Relaxed structures: AlCu

Films of AlCu with (001) faces were cut to different thicknesses. Each has the bulk's composition, and bare surfaces. Indices refer to the conventional cell of the ordered crystal (Pmmn). On the cubic axes of the simpler crystal in which Al and Cu aren't told apart, (001) is of the type {110}. The in-plane lattice was held at the bulk's, and all atoms relaxed.

The (001) surface of AlCu (Pmmn), 5.2 Å film, relaxed in PBE (GPAW):
4
Lattice="2.8813 0 0 0 3.6917 0 0 0 16.6605" pbc="T T F"
Al 1.441 1.846 6.524
Cu 0 0 7.564
Cu 1.441 1.846 9.097
Al 0 0 10.137

The (001) surface of AlCu (Pmmn), 10.3 Å film, relaxed in PBE (GPAW):
8
Lattice="2.8813 0 0 0 3.6917 0 0 0 21.8349" pbc="T T F"
Al 1.441 1.846 6.427
Cu 0 0 7.555
Cu 1.441 1.846 9.014
Al 0 0 10.14
Al 1.441 1.846 11.695
Cu 0 0 12.821
Cu 1.441 1.846 14.279
Al 0 0 15.408

The (001) surface of AlCu (Pmmn), 15.5 Å film, relaxed in PBE (GPAW):
12
Lattice="2.8813 0 0 0 3.6917 0 0 0 27.0093" pbc="T T F"
Al 1.441 1.846 6.417
Cu 0 0 7.549
Cu 1.441 1.846 9
Al 0 0 10.114
Al 1.441 1.846 11.661
Cu 0 0 12.794
Cu 1.441 1.846 14.215
Al 0 0 15.348
Al 1.441 1.846 16.895
Cu 0 0 18.009
Cu 1.441 1.846 19.46
Al 0 0 20.593

The (001) surface of AlCu (Pmmn), 20.7 Å film, relaxed in PBE (GPAW):
16
Lattice="2.8813 0 0 0 3.6917 0 0 0 32.1838" pbc="T T F"
Al 1.441 1.846 6.442
Cu 0 0 7.562
Cu 1.441 1.846 9.023
Al 0 0 10.128
Al 1.441 1.846 11.656
Cu 0 0 12.801
Cu 1.441 1.846 14.207
Al 0 0 15.326
Al 1.441 1.846 16.857
Cu 0 0 17.977
Cu 1.441 1.846 19.383
Al 0 0 20.528
Al 1.441 1.846 22.056
Cu 0 0 23.161
Cu 1.441 1.846 24.621
Al 0 0 25.742
